NiAgCuAl (F-43m)

The starting structure is that of Cu3Al (Fm-3m), with 1/3 of the Cu replaced by Ag and 1/3 of the Cu replaced by Ni in one ordered arrangement.

Method
Structure relaxed by PBEsol in the program GPAW. Relaxed separately: the machine-learned potential SevenNet-0 and PBE (Quantum ESPRESSO).

Computing times, on virtual CPUs of a shared server
Method | k-points | One run
PBEsol (GPAW) | 10×10×10 | 2.5 min on 2 CPUs
PBE (Quantum ESPRESSO) | 10×10×10 | not given
MS2 (VASP) | 10×10×10 | not given
SevenNet-0 | n/a | under 1 s on 1 CPU
One run is the wall time to compute the 4-atom cell from scratch, at fixed geometry with those k-points, plus any analysis of its bands, orbitals and charges, which differs between methods.

A machine-learned potential finds that this structure, once disturbed, distorts and gains at least 21 meV per atom. The density of states is a broadened average over interpolated bands, and can be 20% or more from the value at the Fermi level itself. The properties listed below are for a state with no moment on Ni. The Fermi velocity is from interpolated bands, which at times puts it 10 to 20% too low.

Structure
The crystal is cubic (F-43m). Its primitive cell in extended XYZ format, in Å:
4
Lattice="0 2.9683 2.9683 2.9683 0 2.9683 2.9683 2.9683 0" pbc="T T T"
Al 0 0 0
Ni 4.452 4.452 4.452
Cu 1.484 1.484 1.484
Ag 2.968 2.968 2.968

Stability
At 0 K, local-orbital PBE in the program SIESTA finds no imaginary vibration at the zone centre, though SevenNet-0 finds almost no stiffness against one strain.

Properties
Property | PBEsol | SevenNet-0 | PBE
Formation energy (eV/atom) | −0.150 | −0.158 | −0.118
Volume per atom (Å³) | 13.08 | 13.58 | 13.63
Density of states at E_F (states/eV per atom) | 0.40 | n/a | 0.42
Highest phonon at Γ (cm⁻¹) | n/a | 227 | n/a
Mean Fermi velocity (10⁵ m/s) | 8.5 | n/a | 8.3

It has no band gap in PBEsol.